Relaxed structures: Be2NiZnAl2

In Be2NiZnAl2 at 12 GPa, every Zn atom was replaced by Ag or Cd. Each began in the structure of Be2NiZnAl2, and the atoms and the lattice relaxed at 12 GPa within its symmetry.

Be2NiAgAl2 (Pm), at 12 GPa, relaxed in PBE (VASP):
{"group": "Pm", "cell": {"a": 4.849, "b": 5.148, "c": 6.226, "beta": 110.35}, "sites": [["Ag", "2c", 0.8169, 0.2541, 0.386], ["Al", "1a", 0.106, 0, 0.7584], ["Al", "1a", 0.3249, 0, 0.4465], ["Al", "1a", 0.6645, 0, 0.8913], ["Al", "1b", 0.6909, 0.5, 0.743], ["Be", "1a", 0.4318, 0, 0.1333], ["Be", "1b", 0.1835, 0.5, 0.721], ["Be", "1b", 0.312, 0.5, 0.3671], ["Be", "1b", 0.4947, 0.5, 0.0566], ["Ni", "2c", 0.0789, 0.2687, 0.0554]]}

Be2NiCdAl2 (Pm), at 12 GPa, relaxed in PBE (VASP):
{"group": "Pm", "cell": {"a": 5.356, "b": 4.963, "c": 5.983, "beta": 104.08}, "sites": [["Al", "1a", 0.0332, 0, 0.4209], ["Al", "1a", 0.3215, 0, 0.8513], ["Al", "1a", 0.8115, 0, 0.7666], ["Al", "1b", 0.0707, 0.5, 0.6916], ["Be", "1a", 0.7089, 0, 0.1073], ["Be", "1b", 0.4059, 0.5, 0.0462], ["Be", "1b", 0.7066, 0.5, 0.8768], ["Be", "1b", 0.8378, 0.5, 0.2576], ["Cd", "2c", 0.4928, 0.252, 0.4226], ["Ni", "2c", 0.0592, 0.2546, 0.0683]]}
